Relaxed structures: PdCu

Hydrostatic pressure was applied to PdCu. The atoms and the lattice relaxed at each pressure.

PdCu (Pm-3m), relaxed in MS-B86bl (VASP):
{"group": "Pm-3m", "cell": {"a": 2.974}, "sites": [["Cu", "1b", 0.5, 0.5, 0.5], ["Pd", "1a", 0, 0, 0]]}

PdCu (Pm-3m), at 4 GPa, relaxed in r2SCAN (our DFT code):
{"group": "Pm-3m", "cell": {"a": 2.958}, "sites": [["Cu", "1b", 0.5, 0.5, 0.5], ["Pd", "1a", 0, 0, 0]]}

PdCu (Pm-3m), at 4 GPa, relaxed in PBEsol (VASP):
{"group": "Pm-3m", "cell": {"a": 2.943}, "sites": [["Cu", "1b", 0.5, 0.5, 0.5], ["Pd", "1a", 0, 0, 0]]}

PdCu (Pm-3m), at 4 GPa, relaxed in LDA (GPAW):
{"group": "Pm-3m", "cell": {"a": 2.916}, "sites": [["Cu", "1b", 0.5, 0.5, 0.5], ["Pd", "1a", 0, 0, 0]]}

PdCu (Pm-3m), at 4 GPa, relaxed in MS-B86bl (VASP):
{"group": "Pm-3m", "cell": {"a": 2.952}, "sites": [["Cu", "1b", 0.5, 0.5, 0.5], ["Pd", "1a", 0, 0, 0]]}

PdCu (Pm-3m), at 4 GPa, relaxed in SCAN (GPAW):
{"group": "Pm-3m", "cell": {"a": 2.956}, "sites": [["Cu", "1b", 0.5, 0.5, 0.5], ["Pd", "1a", 0, 0, 0]]}

PdCu (Pm-3m), at 4 GPa, relaxed in HSE06 (our DFT code):
{"group": "Pm-3m", "cell": {"a": 2.976}, "sites": [["Cu", "1b", 0.5, 0.5, 0.5], ["Pd", "1a", 0, 0, 0]]}

PdCu (Pm-3m), at 8 GPa, relaxed in r2SCAN (our DFT code):
{"group": "Pm-3m", "cell": {"a": 2.939}, "sites": [["Cu", "1b", 0.5, 0.5, 0.5], ["Pd", "1a", 0, 0, 0]]}

PdCu (Pm-3m), at 8 GPa, relaxed in PBEsol (VASP):
{"group": "Pm-3m", "cell": {"a": 2.924}, "sites": [["Cu", "1b", 0.5, 0.5, 0.5], ["Pd", "1a", 0, 0, 0]]}

PdCu (Pm-3m), at 8 GPa, relaxed in LDA (GPAW):
{"group": "Pm-3m", "cell": {"a": 2.899}, "sites": [["Cu", "1b", 0.5, 0.5, 0.5], ["Pd", "1a", 0, 0, 0]]}

PdCu (Pm-3m), at 8 GPa, relaxed in MS-B86bl (VASP):
{"group": "Pm-3m", "cell": {"a": 2.933}, "sites": [["Cu", "1b", 0.5, 0.5, 0.5], ["Pd", "1a", 0, 0, 0]]}

PdCu (Pm-3m), at 8 GPa, relaxed in SCAN (GPAW):
{"group": "Pm-3m", "cell": {"a": 2.937}, "sites": [["Cu", "1b", 0.5, 0.5, 0.5], ["Pd", "1a", 0, 0, 0]]}

PdCu (Pm-3m), at 8 GPa, relaxed in HSE06 (our DFT code):
{"group": "Pm-3m", "cell": {"a": 2.955}, "sites": [["Cu", "1b", 0.5, 0.5, 0.5], ["Pd", "1a", 0, 0, 0]]}

PdCu (Pm-3m), at 12 GPa, relaxed in r2SCAN (our DFT code):
{"group": "Pm-3m", "cell": {"a": 2.922}, "sites": [["Cu", "1b", 0.5, 0.5, 0.5], ["Pd", "1a", 0, 0, 0]]}

PdCu (Pm-3m), at 12 GPa, relaxed in LDA (GPAW):
{"group": "Pm-3m", "cell": {"a": 2.884}, "sites": [["Cu", "1b", 0.5, 0.5, 0.5], ["Pd", "1a", 0, 0, 0]]}

PdCu (Pm-3m), at 12 GPa, relaxed in MS-B86bl (VASP):
{"group": "Pm-3m", "cell": {"a": 2.916}, "sites": [["Cu", "1b", 0.5, 0.5, 0.5], ["Pd", "1a", 0, 0, 0]]}

PdCu (Pm-3m), at 12 GPa, relaxed in SCAN (GPAW):
{"group": "Pm-3m", "cell": {"a": 2.92}, "sites": [["Cu", "1b", 0.5, 0.5, 0.5], ["Pd", "1a", 0, 0, 0]]}

PdCu (Pm-3m), at 12 GPa, relaxed in HSE06 (our DFT code):
{"group": "Pm-3m", "cell": {"a": 2.935}, "sites": [["Cu", "1b", 0.5, 0.5, 0.5], ["Pd", "1a", 0, 0, 0]]}

PdCu (Pm-3m), at 16 GPa, relaxed in r2SCAN (our DFT code):
{"group": "Pm-3m", "cell": {"a": 2.906}, "sites": [["Cu", "1b", 0.5, 0.5, 0.5], ["Pd", "1a", 0, 0, 0]]}

PdCu (Pm-3m), at 16 GPa, relaxed in PBEsol (VASP):
{"group": "Pm-3m", "cell": {"a": 2.893}, "sites": [["Cu", "1b", 0.5, 0.5, 0.5], ["Pd", "1a", 0, 0, 0]]}

PdCu (Pm-3m), at 16 GPa, relaxed in LDA (GPAW):
{"group": "Pm-3m", "cell": {"a": 2.87}, "sites": [["Cu", "1b", 0.5, 0.5, 0.5], ["Pd", "1a", 0, 0, 0]]}

PdCu (Pm-3m), at 16 GPa, relaxed in MS-B86bl (VASP):
{"group": "Pm-3m", "cell": {"a": 2.9}, "sites": [["Cu", "1b", 0.5, 0.5, 0.5], ["Pd", "1a", 0, 0, 0]]}

PdCu (Pm-3m), at 16 GPa, relaxed in SCAN (GPAW):
{"group": "Pm-3m", "cell": {"a": 2.904}, "sites": [["Cu", "1b", 0.5, 0.5, 0.5], ["Pd", "1a", 0, 0, 0]]}

PdCu (Pm-3m), at 16 GPa, relaxed in HSE06 (our DFT code):
{"group": "Pm-3m", "cell": {"a": 2.918}, "sites": [["Cu", "1b", 0.5, 0.5, 0.5], ["Pd", "1a", 0, 0, 0]]}
